Relaxed structures: FeS2

Hydrostatic pressure was applied to FeS2. The atoms and the lattice relaxed at each pressure.

FeS2 (Pnnm), relaxed in LDA (GPAW):
{"group": "Pnnm", "cell": {"a": 4.338, "b": 5.299, "c": 3.322}, "sites": [["Fe", "2a", 0, 0, 0], ["S", "4g", 0.2076, 0.374, 0]]}

FeS2 (Pnnm), at 5 GPa, relaxed in PBEsol (VASP):
{"group": "Pnnm", "cell": {"a": 4.327, "b": 5.294, "c": 3.317}, "sites": [["Fe", "2a", 0, 0, 0], ["S", "4g", 0.2057, 0.3749, 0]]}

FeS2 (Pnnm), at 5 GPa, relaxed in LDA (GPAW):
{"group": "Pnnm", "cell": {"a": 4.297, "b": 5.258, "c": 3.295}, "sites": [["Fe", "2a", 0, 0, 0], ["S", "4g", 0.2068, 0.3741, 0]]}

FeS2 (Pnnm), at 10 GPa, relaxed in PBEsol (VASP):
{"group": "Pnnm", "cell": {"a": 4.289, "b": 5.255, "c": 3.291}, "sites": [["Fe", "2a", 0, 0, 0], ["S", "4g", 0.205, 0.3749, 0]]}

FeS2 (Pnnm), at 10 GPa, relaxed in LDA (GPAW):
{"group": "Pnnm", "cell": {"a": 4.261, "b": 5.222, "c": 3.271}, "sites": [["Fe", "2a", 0, 0, 0], ["S", "4g", 0.2061, 0.3742, 0]]}

FeS2 (Pnnm), at 15 GPa, relaxed in PBEsol (VASP):
{"group": "Pnnm", "cell": {"a": 4.254, "b": 5.221, "c": 3.268}, "sites": [["Fe", "2a", 0, 0, 0], ["S", "4g", 0.2045, 0.3749, 0]]}

FeS2 (Pnnm), at 15 GPa, relaxed in LDA (GPAW):
{"group": "Pnnm", "cell": {"a": 4.228, "b": 5.189, "c": 3.249}, "sites": [["Fe", "2a", 0, 0, 0], ["S", "4g", 0.2056, 0.3743, 0]]}
